TaW5Nb2 (I4/mmm)

This crystal was modelled from TaW5Mo2 (I4/mmm) by replacing Mo by Nb.

The geometry is from r2SCAN (our DFT code, 500 eV cutoff) under symmetry constraints. Values from the hybrid HSE06 (our DFT code) and PBEsol (our DFT code) follow a separate relaxation.

Computing times, on virtual CPUs of a shared AMD EPYC server
Method | k-points | One run
r2SCAN (our DFT code) | 8×8×8 | 52 s on 1 CPU
PBEsol (our DFT code) | 8×8×8 | 27 s on 1 CPU
SCAN+rVV10 (VASP) | 8×8×8 | not given
r2SCAN+SOC (our DFT code) | 8×8×8 | 61 s on 2 CPUs
HSE06 (our DFT code) | 7×7×7 | 39 s on 8 CPUs
One run is the wall time to compute the 8-atom cell from scratch, at fixed geometry with those k-points, plus any analysis of its bands, orbitals and charges, which differs between methods.

The resistivity is only the part that phonons cause in a perfect, ordered crystal, by the Boltzmann equation with harmonic phonons and no thermal expansion. In tests, half of 74 compounds measured 1.1 to 2 times r2SCAN's value, or 1.2 to 2.1 times PBEsol's, in part from their defects. A quarter measured more, carbides often several times as much, and a few about a third less than was computed. Spin-orbit coupling is left out, and can matter with Ta or W: in tests with Ta, W, Re, Ir and Pt, leaving it out put the resistivity 4 to 36% low. The mean over directions is the inverse of the mean conductivity, and is near a polycrystal's value. HSE06 tends to make a metal's bands too wide and its moments too large, so a GGA is often nearer to measurement.

The crystal is tetragonal (I4/mmm). Its primitive cell in extended XYZ format, in Å:
8
Lattice="-3.2106 3.2106 3.2102 3.2106 -3.2106 3.2102 3.2106 3.2106 -3.2102" pbc="T T T"
Nb 0 3.211 0
Nb 3.211 0 0
Ta 0 0 0
W 0 0 3.21
W 1.605 1.605 1.605
W -1.605 1.605 1.605
W 1.605 1.605 -1.605
W 1.605 -1.605 1.605

Property | Method and value
Formation energy (eV/atom) | r2SCAN gives −0.070, HSE06 gives −0.065, PBEsol gives −0.076
Volume per atom (Å³) | r2SCAN gives 16.54, HSE06 gives 16.42, PBEsol gives 16.27
Resistivity from phonons at 300 K (mean over directions), in μΩ cm | r2SCAN gives 4.03, PBEsol gives 3.74
Bulk modulus (GPa) | PBEsol gives 272

It has no band gap in r2SCAN. It has none in HSE06 either.

At 0 K, r2SCAN finds no imaginary vibration in a supercell of 64 atoms.